Relaxed structures: CoSeS

In CoSeS, one S atom in 8 was replaced by O, P or Te. All runs used one cell of 24 atoms, in which the atoms and the lattice relaxed.

CoSeS (P213), relaxed in r2SCAN (VASP):
{"group": "P2_13", "cell": {"a": 5.631}, "sites": [["Co", "4a", 0.0089, 0.0089, 0.0089], ["S", "4a", 0.1204, 0.8796, 0.3796], ["Se", "4a", 0.1238, 0.6238, 0.8762]]}

CoSeS (P213), relaxed in PBEsol (VASP):
{"group": "P2_13", "cell": {"a": 5.559}, "sites": [["Co", "4a", 0.01, 0.01, 0.01], ["S", "4a", 0.1231, 0.8769, 0.3769], ["Se", "4a", 0.1274, 0.6274, 0.8726]]}

CoSeS (P213), relaxed in GAM (VASP):
{"group": "P2_13", "cell": {"a": 5.761}, "sites": [["Co", "4a", 0.0091, 0.9909, 0.4909], ["S", "4a", 0.1109, 0.1109, 0.1109], ["Se", "4a", 0.1145, 0.3855, 0.6145]]}

O substituting for S in CoSeS (P213), 1 in 8, relaxed in r2SCAN (VASP):
{"group": "R3", "cell": {"a": 7.954, "c": 19.238}, "sites": [["Co", "3a", 0, 0, 0.496], ["Co", "3a", 0, 0, 0.9951], ["Co", "9b", 0.1551, 0.3337, 0.3354], ["Co", "9b", 0.1605, 0.3393, 0.8338], ["O", "3a", 0, 0, 0.7069], ["S", "3a", 0, 0, 0.189], ["S", "9b", 0.0875, 0.4126, 0.6034], ["S", "9b", 0.0889, 0.413, 0.1032], ["Se", "3a", 0, 0, 0.3124], ["Se", "3a", 0, 0, 0.8019], ["Se", "9b", 0.0039, 0.7543, 0.5648], ["Se", "9b", 0.0817, 0.6681, 0.7287]]}

O substituting for S in CoSeS (P213), 1 in 8, relaxed in PBEsol (VASP):
{"group": "R3", "cell": {"a": 7.847, "c": 19.02}, "sites": [["Co", "3a", 0, 0, 0.495], ["Co", "3a", 0, 0, 0.9942], ["Co", "9b", 0.1559, 0.3374, 0.3355], ["Co", "9b", 0.1599, 0.3399, 0.8341], ["O", "3a", 0, 0, 0.7045], ["S", "3a", 0, 0, 0.1876], ["S", "9b", 0.0857, 0.4148, 0.6035], ["S", "9b", 0.0874, 0.4145, 0.1035], ["Se", "3a", 0, 0, 0.3145], ["Se", "3a", 0, 0, 0.8031], ["Se", "9b", 0.0846, 0.6732, 0.7277], ["Se", "9b", 0.0859, 0.6677, 0.2306]]}

O substituting for S in CoSeS (P213), 1 in 8, relaxed in GAM (VASP):
{"group": "R3", "cell": {"a": 8.132, "c": 19.669}, "sites": [["Co", "3a", 0, 0, 0.4961], ["Co", "3a", 0, 0, 0.9952], ["Co", "9b", 0.006, 0.4907, 0.0015], ["Co", "9b", 0.1599, 0.3382, 0.8328], ["O", "3a", 0, 0, 0.7093], ["S", "3a", 0, 0, 0.1922], ["S", "9b", 0.0922, 0.407, 0.6025], ["S", "9b", 0.0938, 0.4084, 0.1014], ["Se", "3a", 0, 0, 0.3075], ["Se", "3a", 0, 0, 0.8003], ["Se", "9b", 0.0111, 0.7523, 0.0635], ["Se", "9b", 0.0133, 0.7591, 0.566]]}

P substituting for S in CoSeS (P213), 1 in 8, relaxed in r2SCAN (VASP):
{"group": "R3", "cell": {"a": 7.952, "c": 19.494}, "sites": [["Co", "3a", 0, 0, 0.0047], ["Co", "3a", 0, 0, 0.5044], ["Co", "9b", 0.0061, 0.4938, 0.4982], ["Co", "9b", 0.0093, 0.4969, 0.9985], ["P", "3a", 0, 0, 0.3093], ["S", "3a", 0, 0, 0.8096], ["S", "9b", 0.0051, 0.2532, 0.5635], ["S", "9b", 0.0061, 0.2538, 0.0632], ["Se", "3a", 0, 0, 0.19], ["Se", "3a", 0, 0, 0.6889], ["Se", "9b", 0.0825, 0.6668, 0.604], ["Se", "9b", 0.085, 0.6691, 0.1037]]}

P substituting for S in CoSeS (P213), 1 in 8, relaxed in PBEsol (VASP):
{"group": "R3", "cell": {"a": 7.854, "c": 19.244}, "sites": [["Co", "3a", 0, 0, 0.4951], ["Co", "3a", 0, 0, 0.9948], ["Co", "9b", 0.1601, 0.3405, 0.8354], ["Co", "9b", 0.1612, 0.3412, 0.335], ["P", "3a", 0, 0, 0.6894], ["S", "3a", 0, 0, 0.1887], ["S", "9b", 0.0837, 0.4152, 0.1037], ["S", "9b", 0.0838, 0.4151, 0.604], ["Se", "3a", 0, 0, 0.3127], ["Se", "3a", 0, 0, 0.8115], ["Se", "9b", 0.0846, 0.6712, 0.7288], ["Se", "9b", 0.0851, 0.6693, 0.2291]]}

P substituting for S in CoSeS (P213), 1 in 8, relaxed in GAM (VASP):
{"group": "R3", "cell": {"a": 8.108, "c": 19.987}, "sites": [["Co", "3a", 0, 0, 0.4956], ["Co", "3a", 0, 0, 0.9949], ["Co", "9b", 0.1601, 0.3397, 0.8352], ["Co", "9b", 0.1674, 0.3503, 0.3352], ["P", "3a", 0, 0, 0.6924], ["S", "3a", 0, 0, 0.1953], ["S", "9b", 0.0913, 0.4063, 0.1016], ["S", "9b", 0.0918, 0.4074, 0.602], ["Se", "3a", 0, 0, 0.3067], ["Se", "3a", 0, 0, 0.8066], ["Se", "9b", 0.0108, 0.7542, 0.0643], ["Se", "9b", 0.0138, 0.7582, 0.5645]]}

Te substituting for S in CoSeS (P213), 1 in 8, relaxed in r2SCAN (VASP):
{"group": "R3", "cell": {"a": 8.075, "c": 19.563}, "sites": [["Co", "3a", 0, 0, 0.4957], ["Co", "3a", 0, 0, 0.996], ["Co", "9b", 0.0123, 0.4957, 0.0005], ["Co", "9b", 0.1631, 0.342, 0.8354], ["S", "3a", 0, 0, 0.1881], ["S", "9b", 0.0828, 0.4158, 0.6041], ["S", "9b", 0.0878, 0.4155, 0.1038], ["Se", "3a", 0, 0, 0.3085], ["Se", "3a", 0, 0, 0.8194], ["Se", "9b", 0.0049, 0.7522, 0.0628], ["Se", "9b", 0.083, 0.6702, 0.2282], ["Te", "3a", 0, 0, 0.6875]]}

Te substituting for S in CoSeS (P213), 1 in 8, relaxed in PBEsol (VASP):
{"group": "R3", "cell": {"a": 7.98, "c": 19.288}, "sites": [["Co", "3a", 0, 0, 0.4956], ["Co", "3a", 0, 0, 0.9952], ["Co", "9b", 0.0125, 0.4954, 0.0009], ["Co", "9b", 0.1612, 0.3424, 0.8352], ["S", "3a", 0, 0, 0.1863], ["S", "9b", 0.0011, 0.2514, 0.9378], ["S", "9b", 0.0858, 0.4176, 0.1045], ["Se", "3a", 0, 0, 0.3095], ["Se", "3a", 0, 0, 0.8215], ["Se", "9b", 0.0008, 0.7504, 0.0623], ["Se", "9b", 0.084, 0.6732, 0.2277], ["Te", "3a", 0, 0, 0.687]]}

Te substituting for S in CoSeS (P213), 1 in 8, relaxed in GAM (VASP):
{"group": "R3", "cell": {"a": 8.236, "c": 20.181}, "sites": [["Co", "3a", 0, 0, 0.4963], ["Co", "3a", 0, 0, 0.9953], ["Co", "9b", 0.0085, 0.4942, 0.9996], ["Co", "9b", 0.1628, 0.3409, 0.8362], ["S", "3a", 0, 0, 0.1932], ["S", "9b", 0.0911, 0.4071, 0.6022], ["S", "9b", 0.094, 0.4081, 0.1015], ["Se", "3a", 0, 0, 0.3047], ["Se", "3a", 0, 0, 0.8171], ["Se", "9b", 0.0152, 0.7562, 0.5637], ["Se", "9b", 0.0173, 0.7584, 0.0645], ["Te", "3a", 0, 0, 0.6906]]}
